Trigonal Lu2HfB6 from first principles

Lu2HfB6 was built from LuB2 (P6/mmm) by replacing 33.3% of the Lu by Hf in an ordered pattern.

The geometry is from PBEsol (VASP, 520 eV cutoff) under symmetry constraints. Values from the machine-learned potential PET-OMAD-S follow a separate relaxation.

Computing times, on virtual CPUs of a shared server
Method | k-points | One run
PBEsol (VASP) | 8×8×8 | 2 min on 1 CPU
PET-OMAD-S | n/a | under 1 s on 1 CPU
One run is the wall time to compute the 9-atom cell from scratch, at fixed geometry with those k-points, plus any analysis of its bands, orbitals and charges, which differs between methods.

The density of states is a broadened average over interpolated bands, and can be 20% or more from the value at the Fermi level itself.

The crystal is trigonal (R-3m). Its primitive cell in fractional coordinates:
a, b, c = 4.786, 4.786, 4.786 Å; α, β, γ = 70.35°, 70.35°, 70.35°
B 0.5 0.1647 0.8353
B 0.8353 0.5 0.1647
B 0.1647 0.8353 0.5
B 0.1647 0.5 0.8353
B 0.5 0.8353 0.1647
B 0.8353 0.1647 0.5
Hf 0 0 0
Lu 0.3332 0.3332 0.3332
Lu 0.6668 0.6668 0.6668

Formation energy (eV/atom): PBEsol gives −0.858, PET-OMAD-S gives −0.763
Volume per atom (Å³): PBEsol gives 10.46, PET-OMAD-S gives 10.31
Bulk modulus (GPa): PET-OMAD-S gives 211
Density of states within 0.4 eV of E_F (states/eV per atom): PBEsol gives 0.23
Shear modulus (GPa): PET-OMAD-S gives 178
Debye temperature from elasticity (K): PET-OMAD-S gives 617

It has no band gap in PBEsol, and the states at the Fermi level are mainly Lu d and Hf d.

At 0 K, PBEsol in the program GPAW finds no imaginary vibration at the zone centre.